Computed properties of K6H4IBr (C2/m)

K6H4IBr was built from Cs3H2Br (P-3m1) by replacing 50% of the Br by I in an ordered pattern, then replacing Cs by K.

We optimised the atoms and lattice with plane-wave r2SCAN, keeping the symmetry. For comparison we relaxed it with the hybrid HSE06 and PBEsol.

Computing times, on virtual CPUs of a shared AMD EPYC server
Method | k-points | One run
r2SCAN | 5×3×5 | 66 s on 1 CPU
PBEsol | 5×3×5 | 35 s on 1 CPU
DD-r2SCANH | 3×2×3 | 60 s on 2 CPUs
HSE06 | 4×2×4 | 54 s on 2 CPUs
One run is the wall time to compute the 12-atom cell from scratch, at fixed geometry with those k-points, plus any analysis of its bands, orbitals and charges, which differs between methods. One run of DD-r2SCANH leaves out the run for its permittivity. Semilocal runs correct the energies, forces and stresses of HSE06 for a coarse k-mesh, and a single run's time leaves them out.

Spin-orbit coupling is left out of the properties listed below, though the crystal holds I. The formation energy's elemental references include the Br2 molecule and the I2 molecule. The HSE06 k-mesh is coarse, which can put its gap about 0.05 eV off.

The crystal is monoclinic (C2/m). Its primitive cell in POSCAR format:
K6H4IBr
1.0
-2.1646 3.7492 0
-6.4912 -3.7477 -0.0069
4.3364 0.0042 10.6389
H I Br K
4 1 1 6
Direct
0.9264 0.2561 0.8528
0.4272 0.7631 0.8544
0.0728 0.7369 0.1456
0.5736 0.2439 0.1472
0.25 0.25 0.5
0.75 0.75 0.5
0.0021 0.0078 0.0041
0.4979 0.4922 0.9959
0.6447 0.9663 0.2894
0.1493 0.4948 0.2987
0.3507 0.0052 0.7013
0.8553 0.5337 0.7106

Property | r2SCAN | HSE06 | PBEsol
Band gap (eV) | 4.08 | 4.63 | 3.52
Formation energy (eV/atom) | −0.799 | −0.706 | −0.685
Volume per atom (Å³) | 28.76 | 29.14 | 27.80
Mean static permittivity | 7.2 | n/a | 7.9
Bulk modulus (GPa) | n/a | 12 | 13
Mean electronic permittivity | 2.63 | n/a | 2.89

In r2SCAN the gap is nearly direct; the valence edge is mainly H s. The hybrid DD-r2SCANH in a DFT program disagrees on the band gap, giving 6.41 eV.

At 0 K, r2SCAN finds no imaginary vibration at the zone centre.